Triclinic Hg2B2O5 from first principles

Hg2B2O5 was derived from Cd2B2O5 (P-1) by replacing Cd by Hg.

Method
Quantum ESPRESSO relaxed the cell in PBE, with GBRV 1.5 ultrasoft PBE pseudopotentials, cutoffs of 45 Ry for the orbitals and 360 Ry for the density, and Gaussian smearing of 0.02 eV. That geometry also served for the hybrid HSE06@PBE (GPAW).

Computing times, on virtual CPUs of a shared server
Method | k-points | One run
PBE (Quantum ESPRESSO) | 6×4×2 | 3 min on 6 CPUs
mBJ (VASP) | 6×4×2 | not given
HSE06@PBE (GPAW) | 4×2×1 | not given
One run is the wall time to compute the 18-atom cell from scratch, at fixed geometry with those k-points, plus any analysis of its bands, orbitals and charges, which differs between methods.

An atom moved by 1.2 Å as the cell relaxed, so its bonds may not be those that it was built with. The cell's proportions changed by 52% as it relaxed. The HSE06@PBE k-mesh misses a band edge, which was reached by a step of 0.10 eV along the PBE bands. Spin-orbit coupling is left out of the properties listed below, though the crystal holds Hg.

Structure
data_Hg2B2O5
_symmetry_space_group_name_H-M 'P-1'
_symmetry_Int_Tables_number 2
_cell_length_a 4.075
_cell_length_b 7.842
_cell_length_c 10.044
_cell_angle_alpha 73.78
_cell_angle_beta 79.34
_cell_angle_gamma 78.02
loop_
_atom_site_label
_atom_site_fract_x
_atom_site_fract_y
_atom_site_fract_z
B1 0.2665 0.8946 0.2937
B2 0.2053 0.2313 0.1531
O1 0.1736 0.0489 0.1895
O2 0.5991 0.0833 0.5977
O3 0.2303 0.728 0.2874
O4 0.2347 0.3243 0.0157
O5 0.1995 0.3358 0.2452
Hg1 0.0147 0.7073 0.1278
Hg2 0.399 0.2345 0.425

Properties
Property | Method and value
Band gap (eV) | PBE gives 2.60, HSE06@PBE gives 4.15
Formation energy (eV/atom) | PBE gives −1.454
Volume per atom (Å³) | PBE gives 16.59
Harmonic-mean electron mass (m_e) | PBE gives 0.943

In PBE the gap is indirect; the valence edge is mainly O p. PBEsol in the program VASP disagrees on the volume per atom, giving 14.27 Å³. Local-orbital PBEsol in the program GPAW disagrees on the harmonic-mean electron mass, giving 1.214 m_e. The machine-learned potential MACE-MPA-0 has no result, as it relaxes the crystal to another structure.